Relaxed structures: MgZnS2

Films of MgZnS2 were cut with (001) or (100) faces. Each has the bulk's composition, and bare surfaces. Indices refer to the conventional cell of the ordered crystal (Pnma). The in-plane lattice was held at the bulk's, and all atoms relaxed.

MgZnS2 (Pnma), relaxed in r2SCAN+D3(BJ):
{"group": "Pnma", "cell": {"a": 6.241, "b": 3.647, "c": 13.764}, "sites": [["Mg", "4c", 0.1948, 0.25, 0.9296], ["S", "4c", 0.1859, 0.25, 0.3234], ["S", "4c", 0.2051, 0.75, 0.0715], ["Zn", "4c", 0.1814, 0.75, 0.6696]]}

The (001) surface of MgZnS2 (Pnma), 13.7 Å film, relaxed in r2SCAN+D3(BJ):
16
Lattice="6.2413 0 0 0 3.6469 0 0 0 24.7853" pbc="T T F"
S 1.426 2.735 6.349
Mg 5.498 2.735 7.161
Zn 1.958 0.912 7.623
S 4.28 0.912 8.024
S 1.201 0.912 9.869
Zn 5.166 0.912 10.16
Mg 1.93 2.735 11.332
S 4.429 2.735 11.467
S 1.812 0.912 13.319
Mg 4.311 0.912 13.453
Zn 1.076 2.735 14.626
S 5.04 2.735 14.917
S 1.961 2.735 16.762
Zn 4.283 2.735 17.162
Mg 0.743 0.912 17.624
S 4.815 0.912 18.436

The (100) surface of MgZnS2 (Pnma), 9.4 Å film, relaxed in HSE06:
24
Lattice="3.6727 0 0 0 13.8084 0 0 0 20.1489" pbc="T T F"
S 0.918 2.449 6.49
S 2.755 9.337 7.033
Mg 0.918 7.707 7.339
Mg 2.755 1.226 7.405
S 2.755 5.975 7.371
Zn 0.918 4.394 7.522
Zn 2.755 11.556 7.541
S 0.918 12.931 7.49
Zn 2.755 9.169 9.391
S 0.918 4.347 9.933
S 2.755 0.981 10.037
Mg 2.755 5.952 10.051
S 0.918 7.885 10.112
Mg 0.918 12.856 10.098
S 2.755 11.251 10.216
Zn 0.918 2.265 10.757
Zn 0.918 4.652 12.607
Zn 2.755 11.298 12.627
S 2.755 6.027 12.658
Mg 0.918 8.131 12.744
Mg 2.755 0.803 12.81
S 0.918 12.879 12.778
S 0.918 2.432 13.116
S 2.755 9.353 13.659

The (100) surface of MgZnS2 (Pnma), 9.4 Å film, relaxed in PBEsol:
24
Lattice="3.6536 0 0 0 13.728 0 0 0 20.1489" pbc="T T F"
S 0.913 2.448 6.488
S 2.74 9.305 7.037
Mg 2.74 1.223 7.434
S 2.74 5.921 7.379
Mg 0.913 7.667 7.358
Zn 0.913 4.366 7.539
S 0.913 12.862 7.52
Zn 2.74 11.493 7.639
Zn 2.74 9.102 9.368
S 0.913 4.296 9.927
S 2.74 0.979 10.049
Mg 2.74 5.92 10.034
S 0.913 7.843 10.1
Mg 0.913 12.784 10.115
S 2.74 11.16 10.222
Zn 0.913 2.238 10.781
Zn 0.913 4.629 12.51
S 2.74 5.998 12.629
Zn 2.74 11.23 12.61
Mg 0.913 8.087 12.715
Mg 2.74 0.803 12.79
S 0.913 12.785 12.77
S 0.913 2.441 13.112
S 2.74 9.312 13.661

The (100) surface of MgZnS2 (Pnma), 9.4 Å film, relaxed in r2SCAN:
24
Lattice="3.6671 0 0 0 13.7929 0 0 0 20.1489" pbc="T T F"
S 0.917 2.457 6.507
S 2.75 9.34 7.036
Mg 0.917 7.7 7.333
Mg 2.75 1.218 7.412
S 2.75 5.956 7.364
Zn 0.917 4.392 7.532
S 0.917 12.909 7.489
Zn 2.75 11.543 7.576
Zn 2.75 9.158 9.382
S 0.917 4.332 9.935
S 2.75 0.987 10.049
Mg 2.75 5.947 10.046
S 0.917 7.883 10.1
Mg 0.917 12.844 10.103
S 2.75 11.228 10.214
Zn 0.917 2.262 10.767
Zn 0.917 4.646 12.573
Zn 2.75 11.289 12.617
S 2.75 6.013 12.66
Mg 0.917 8.114 12.737
Mg 2.75 0.804 12.816
S 0.917 12.853 12.785
S 0.917 2.443 13.113
S 2.75 9.353 13.642

The (100) surface of MgZnS2 (Pnma), 9.4 Å film, relaxed in r2SCAN+D3(BJ):
24
Lattice="3.6469 0 0 0 13.7639 0 0 0 20.1489" pbc="T T F"
S 0.912 2.452 6.519
S 2.735 9.323 7.04
Mg 0.912 7.684 7.343
Mg 2.735 1.206 7.424
S 2.735 5.944 7.375
Zn 0.912 4.38 7.546
S 0.912 12.89 7.498
Zn 2.735 11.518 7.6
Zn 2.735 9.137 9.381
S 0.912 4.321 9.941
S 2.735 0.983 10.048
Mg 2.735 5.941 10.045
S 0.912 7.865 10.101
Mg 0.912 12.823 10.104
S 2.735 11.203 10.208
Zn 0.912 2.255 10.768
Zn 0.912 4.636 12.548
Zn 2.735 11.262 12.603
S 2.735 6.008 12.651
Mg 0.912 8.088 12.724
Mg 2.735 0.802 12.806
S 0.912 12.826 12.774
S 0.912 2.441 13.109
S 2.735 9.334 13.63
